Relaxed structures: BiSbSeTe2

A uniaxial stress strained BiSbSeTe2 along [010]. Positive strain is tensile. Indices refer to the conventional cell of the ordered crystal (P2/m). On the hexagonal axes of the simpler crystal in which Bi and Sb aren't told apart, [010] is of the type <11-20>. The atoms and the rest of the lattice relaxed, so that the only stress is the imposed one.

BiSbSeTe2 (P2/m), relaxed in BEEF-vdW (VASP):
{"group": "P2/m", "cell": {"a": 7.512, "b": 4.328, "c": 10.833, "beta": 103.37}, "sites": [["Bi", "2m", 0.3909, 0, 0.1764], ["Sb", "2n", 0.1054, 0.5, 0.8237], ["Se", "1a", 0, 0, 0], ["Se", "1e", 0.5, 0.5, 0], ["Te", "2m", 0.2112, 0, 0.6591], ["Te", "2n", 0.2731, 0.5, 0.3457]]}

BiSbSeTe2 (P2/m), relaxed in r2SCAN+rVV10 (our DFT code):
{"group": "P2/m", "cell": {"a": 7.376, "b": 4.249, "c": 10.515, "beta": 103.56}, "sites": [["Bi", "2m", 0.3912, 0, 0.1779], ["Sb", "2n", 0.1051, 0.5, 0.8225], ["Se", "1a", 0, 0, 0], ["Se", "1e", 0.5, 0.5, 0], ["Te", "2m", 0.21, 0, 0.6546], ["Te", "2n", 0.2753, 0.5, 0.3508]]}

BiSbSeTe2 (P2/m), -1.5% uniaxial strain along [010], relaxed in r2SCAN+D3(BJ) (our DFT code):
{"group": "P2/m", "cell": {"a": 7.397, "b": 4.182, "c": 10.598, "beta": 104.04}, "sites": [["Bi", "2m", 0.3913, 0, 0.1779], ["Sb", "2n", 0.1049, 0.5, 0.8225], ["Se", "1a", 0, 0, 0], ["Se", "1e", 0.5, 0.5, 0], ["Te", "2m", 0.2096, 0, 0.6549], ["Te", "2n", 0.2754, 0.5, 0.3504]]}

BiSbSeTe2 (P2/m), -1.5% uniaxial strain along [010], relaxed in rVV10 (our DFT code):
{"group": "P2/m", "cell": {"a": 7.563, "b": 4.28, "c": 10.519, "beta": 104.38}, "sites": [["Bi", "2m", 0.393, 0, 0.1825], ["Sb", "2n", 0.1036, 0.5, 0.8175], ["Se", "1a", 0, 0, 0], ["Se", "1e", 0.5, 0.5, 0], ["Te", "2m", 0.2079, 0, 0.646], ["Te", "2n", 0.2793, 0.5, 0.3596]]}

BiSbSeTe2 (P2/m), -1.5% uniaxial strain along [010], relaxed in LDA (VASP):
{"group": "P2/m", "cell": {"a": 7.347, "b": 4.154, "c": 10.121, "beta": 104.49}, "sites": [["Bi", "2m", 0.3932, 0, 0.1843], ["Sb", "2n", 0.105, 0.5, 0.8196], ["Se", "1a", 0, 0, 0], ["Se", "1e", 0.5, 0.5, 0], ["Te", "2m", 0.2058, 0, 0.6419], ["Te", "2n", 0.2792, 0.5, 0.3653]]}

BiSbSeTe2 (P2/m), -1.5% uniaxial strain along [010], relaxed in r2SCAN+rVV10 (our DFT code):
{"group": "P2/m", "cell": {"a": 7.401, "b": 4.186, "c": 10.601, "beta": 104.03}, "sites": [["Bi", "2m", 0.3913, 0, 0.1779], ["Sb", "2n", 0.105, 0.5, 0.8225], ["Se", "1a", 0, 0, 0], ["Se", "1e", 0.5, 0.5, 0], ["Te", "2m", 0.2096, 0, 0.6547], ["Te", "2n", 0.2756, 0.5, 0.3507]]}

BiSbSeTe2 (P2/m), -1.5% uniaxial strain along [010], relaxed in HSE06+D3(BJ) (our DFT code):
{"group": "P2/m", "cell": {"a": 7.284, "b": 4.119, "c": 10.137, "beta": 104.45}, "sites": [["Bi", "2m", 0.3927, 0, 0.1837], ["Sb", "2n", 0.1037, 0.5, 0.8178], ["Se", "1a", 0, 0, 0], ["Se", "1e", 0.5, 0.5, 0], ["Te", "2m", 0.2059, 0, 0.6431], ["Te", "2n", 0.2794, 0.5, 0.3642]]}

BiSbSeTe2 (P2/m), -0.75% uniaxial strain along [010], relaxed in r2SCAN+D3(BJ) (our DFT code):
{"group": "P2/m", "cell": {"a": 7.384, "b": 4.214, "c": 10.556, "beta": 103.79}, "sites": [["Bi", "2m", 0.3913, 0, 0.1779], ["Sb", "2n", 0.105, 0.5, 0.8225], ["Se", "1a", 0, 0, 0], ["Se", "1e", 0.5, 0.5, 0], ["Te", "2m", 0.2098, 0, 0.6549], ["Te", "2n", 0.2753, 0.5, 0.3505]]}

BiSbSeTe2 (P2/m), -0.75% uniaxial strain along [010], relaxed in rVV10 (our DFT code):
{"group": "P2/m", "cell": {"a": 7.552, "b": 4.313, "c": 10.465, "beta": 104.16}, "sites": [["Bi", "2m", 0.3928, 0, 0.1828], ["Sb", "2n", 0.1038, 0.5, 0.8174], ["Se", "1a", 0, 0, 0], ["Se", "1e", 0.5, 0.5, 0], ["Te", "2m", 0.2082, 0, 0.6457], ["Te", "2n", 0.279, 0.5, 0.3599]]}

BiSbSeTe2 (P2/m), -0.75% uniaxial strain along [010], relaxed in LDA (VASP):
{"group": "P2/m", "cell": {"a": 7.334, "b": 4.185, "c": 10.08, "beta": 104.29}, "sites": [["Bi", "2m", 0.3933, 0, 0.1843], ["Sb", "2n", 0.105, 0.5, 0.8197], ["Se", "1a", 0, 0, 0], ["Se", "1e", 0.5, 0.5, 0], ["Te", "2m", 0.2057, 0, 0.6419], ["Te", "2n", 0.2793, 0.5, 0.3653]]}

BiSbSeTe2 (P2/m), -0.75% uniaxial strain along [010], relaxed in r2SCAN+rVV10 (our DFT code):
{"group": "P2/m", "cell": {"a": 7.388, "b": 4.217, "c": 10.558, "beta": 103.8}, "sites": [["Bi", "2m", 0.3913, 0, 0.1779], ["Sb", "2n", 0.105, 0.5, 0.8225], ["Se", "1a", 0, 0, 0], ["Se", "1e", 0.5, 0.5, 0], ["Te", "2m", 0.2098, 0, 0.6547], ["Te", "2n", 0.2754, 0.5, 0.3507]]}

BiSbSeTe2 (P2/m), -0.75% uniaxial strain along [010], relaxed in HSE06+D3(BJ) (our DFT code):
{"group": "P2/m", "cell": {"a": 7.272, "b": 4.151, "c": 10.099, "beta": 104.23}, "sites": [["Bi", "2m", 0.3928, 0, 0.1837], ["Sb", "2n", 0.1036, 0.5, 0.8179], ["Se", "1a", 0, 0, 0], ["Se", "1e", 0.5, 0.5, 0], ["Te", "2m", 0.2058, 0, 0.6431], ["Te", "2n", 0.2796, 0.5, 0.3641]]}

BiSbSeTe2 (P2/m), +0.75% uniaxial strain along [010], relaxed in r2SCAN+D3(BJ) (our DFT code):
{"group": "P2/m", "cell": {"a": 7.359, "b": 4.278, "c": 10.469, "beta": 103.31}, "sites": [["Bi", "2m", 0.391, 0, 0.178], ["Sb", "2n", 0.1052, 0.5, 0.8225], ["Se", "1a", 0, 0, 0], ["Se", "1e", 0.5, 0.5, 0], ["Te", "2m", 0.2103, 0, 0.6548], ["Te", "2n", 0.2748, 0.5, 0.3506]]}

BiSbSeTe2 (P2/m), +0.75% uniaxial strain along [010], relaxed in rVV10 (our DFT code):
{"group": "P2/m", "cell": {"a": 7.526, "b": 4.378, "c": 10.378, "beta": 103.7}, "sites": [["Bi", "2m", 0.3924, 0, 0.1829], ["Sb", "2n", 0.1042, 0.5, 0.8173], ["Se", "1a", 0, 0, 0], ["Se", "1e", 0.5, 0.5, 0], ["Te", "2m", 0.2087, 0, 0.6455], ["Te", "2n", 0.2786, 0.5, 0.3601]]}

BiSbSeTe2 (P2/m), +0.75% uniaxial strain along [010], relaxed in LDA (VASP):
{"group": "P2/m", "cell": {"a": 7.307, "b": 4.249, "c": 9.996, "beta": 103.83}, "sites": [["Bi", "2m", 0.3929, 0, 0.1843], ["Sb", "2n", 0.1052, 0.5, 0.8196], ["Se", "1a", 0, 0, 0], ["Se", "1e", 0.5, 0.5, 0], ["Te", "2m", 0.2061, 0, 0.6418], ["Te", "2n", 0.279, 0.5, 0.3654]]}

BiSbSeTe2 (P2/m), +0.75% uniaxial strain along [010], relaxed in r2SCAN+rVV10 (our DFT code):
{"group": "P2/m", "cell": {"a": 7.363, "b": 4.281, "c": 10.47, "beta": 103.31}, "sites": [["Bi", "2m", 0.3911, 0, 0.178], ["Sb", "2n", 0.1052, 0.5, 0.8225], ["Se", "1a", 0, 0, 0], ["Se", "1e", 0.5, 0.5, 0], ["Te", "2m", 0.2103, 0, 0.6546], ["Te", "2n", 0.275, 0.5, 0.3508]]}

BiSbSeTe2 (P2/m), +0.75% uniaxial strain along [010], relaxed in HSE06+D3(BJ) (our DFT code):
{"group": "P2/m", "cell": {"a": 7.245, "b": 4.213, "c": 10.021, "beta": 103.74}, "sites": [["Bi", "2m", 0.3926, 0, 0.1836], ["Sb", "2n", 0.1038, 0.5, 0.8179], ["Se", "1a", 0, 0, 0], ["Se", "1e", 0.5, 0.5, 0], ["Te", "2m", 0.2061, 0, 0.6433], ["Te", "2n", 0.2793, 0.5, 0.364]]}

BiSbSeTe2 (P2/m), +1.5% uniaxial strain along [010], relaxed in r2SCAN+D3(BJ) (our DFT code):
{"group": "P2/m", "cell": {"a": 7.346, "b": 4.31, "c": 10.425, "beta": 103.06}, "sites": [["Bi", "2m", 0.3909, 0, 0.178], ["Sb", "2n", 0.1054, 0.5, 0.8225], ["Se", "1a", 0, 0, 0], ["Se", "1e", 0.5, 0.5, 0], ["Te", "2m", 0.2106, 0, 0.6548], ["Te", "2n", 0.2746, 0.5, 0.3507]]}

BiSbSeTe2 (P2/m), +1.5% uniaxial strain along [010], relaxed in rVV10 (our DFT code):
{"group": "P2/m", "cell": {"a": 7.512, "b": 4.411, "c": 10.335, "beta": 103.47}, "sites": [["Bi", "2m", 0.3922, 0, 0.1829], ["Sb", "2n", 0.1045, 0.5, 0.8172], ["Se", "1a", 0, 0, 0], ["Se", "1e", 0.5, 0.5, 0], ["Te", "2m", 0.209, 0, 0.6453], ["Te", "2n", 0.2784, 0.5, 0.3602]]}

BiSbSeTe2 (P2/m), +1.5% uniaxial strain along [010], relaxed in LDA (VASP):
{"group": "P2/m", "cell": {"a": 7.293, "b": 4.28, "c": 9.954, "beta": 103.59}, "sites": [["Bi", "2m", 0.3927, 0, 0.1844], ["Sb", "2n", 0.1054, 0.5, 0.8196], ["Se", "1a", 0, 0, 0], ["Se", "1e", 0.5, 0.5, 0], ["Te", "2m", 0.2063, 0, 0.6417], ["Te", "2n", 0.2789, 0.5, 0.3655]]}

BiSbSeTe2 (P2/m), +1.5% uniaxial strain along [010], relaxed in BEEF-vdW (VASP):
{"group": "P2/m", "cell": {"a": 7.487, "b": 4.393, "c": 10.738, "beta": 102.92}, "sites": [["Bi", "2m", 0.3906, 0, 0.1767], ["Sb", "2n", 0.1056, 0.5, 0.8234], ["Se", "1a", 0, 0, 0], ["Se", "1e", 0.5, 0.5, 0], ["Te", "2m", 0.2116, 0, 0.6586], ["Te", "2n", 0.2728, 0.5, 0.3461]]}

BiSbSeTe2 (P2/m), +1.5% uniaxial strain along [010], relaxed in r2SCAN+rVV10 (our DFT code):
{"group": "P2/m", "cell": {"a": 7.35, "b": 4.313, "c": 10.426, "beta": 103.06}, "sites": [["Bi", "2m", 0.3909, 0, 0.1781], ["Sb", "2n", 0.1054, 0.5, 0.8225], ["Se", "1a", 0, 0, 0], ["Se", "1e", 0.5, 0.5, 0], ["Te", "2m", 0.2106, 0, 0.6545], ["Te", "2n", 0.2748, 0.5, 0.3509]]}

BiSbSeTe2 (P2/m), +1.5% uniaxial strain along [010], relaxed in HSE06+D3(BJ) (our DFT code):
{"group": "P2/m", "cell": {"a": 7.231, "b": 4.245, "c": 9.989, "beta": 103.46}, "sites": [["Bi", "2m", 0.3923, 0, 0.1835], ["Sb", "2n", 0.1039, 0.5, 0.818], ["Se", "1a", 0, 0, 0], ["Se", "1e", 0.5, 0.5, 0], ["Te", "2m", 0.2064, 0, 0.6435], ["Te", "2n", 0.2791, 0.5, 0.3637]]}

BiSbSeTe2 (P2/m), +1.5% uniaxial strain along [010], other dimensions held, relaxed in r2SCAN+D3(BJ) (our DFT code):
{"group": "P2/m", "cell": {"a": 7.371, "b": 4.31, "c": 10.511, "beta": 103.56}, "sites": [["Bi", "2m", 0.3922, 0, 0.1771], ["Sb", "2n", 0.1041, 0.5, 0.8233], ["Se", "1a", 0, 0, 0], ["Se", "1e", 0.5, 0.5, 0], ["Te", "2m", 0.208, 0, 0.6567], ["Te", "2n", 0.2771, 0.5, 0.3486]]}

BiSbSeTe2 (P2/m), +1.5% uniaxial strain along [010], other dimensions held, relaxed in rVV10 (our DFT code):
{"group": "P2/m", "cell": {"a": 7.539, "b": 4.411, "c": 10.424, "beta": 103.93}, "sites": [["Bi", "2m", 0.3932, 0, 0.1822], ["Sb", "2n", 0.1034, 0.5, 0.8178], ["Se", "1a", 0, 0, 0], ["Se", "1e", 0.5, 0.5, 0], ["Te", "2m", 0.2069, 0, 0.6471], ["Te", "2n", 0.2805, 0.5, 0.3584]]}

BiSbSeTe2 (P2/m), +1.5% uniaxial strain along [010], other dimensions held, relaxed in LDA (VASP):
{"group": "P2/m", "cell": {"a": 7.321, "b": 4.28, "c": 10.038, "beta": 104.06}, "sites": [["Bi", "2m", 0.3937, 0, 0.1836], ["Sb", "2n", 0.1045, 0.5, 0.8202], ["Se", "1a", 0, 0, 0], ["Se", "1e", 0.5, 0.5, 0], ["Te", "2m", 0.2044, 0, 0.6435], ["Te", "2n", 0.2807, 0.5, 0.3636]]}

BiSbSeTe2 (P2/m), +1.5% uniaxial strain along [010], other dimensions held, relaxed in r2SCAN+rVV10 (our DFT code):
{"group": "P2/m", "cell": {"a": 7.375, "b": 4.313, "c": 10.513, "beta": 103.56}, "sites": [["Bi", "2m", 0.3922, 0, 0.1771], ["Sb", "2n", 0.104, 0.5, 0.8233], ["Se", "1a", 0, 0, 0], ["Se", "1e", 0.5, 0.5, 0], ["Te", "2m", 0.208, 0, 0.6565], ["Te", "2n", 0.2773, 0.5, 0.3488]]}

BiSbSeTe2 (P2/m), +1.5% uniaxial strain along [010], other dimensions held, relaxed in HSE06+D3(BJ) (our DFT code):
{"group": "P2/m", "cell": {"a": 7.259, "b": 4.245, "c": 10.059, "beta": 104.0}, "sites": [["Bi", "2m", 0.3934, 0, 0.183], ["Sb", "2n", 0.1029, 0.5, 0.8185], ["Se", "1a", 0, 0, 0], ["Se", "1e", 0.5, 0.5, 0], ["Te", "2m", 0.2043, 0, 0.6449], ["Te", "2n", 0.2811, 0.5, 0.3623]]}
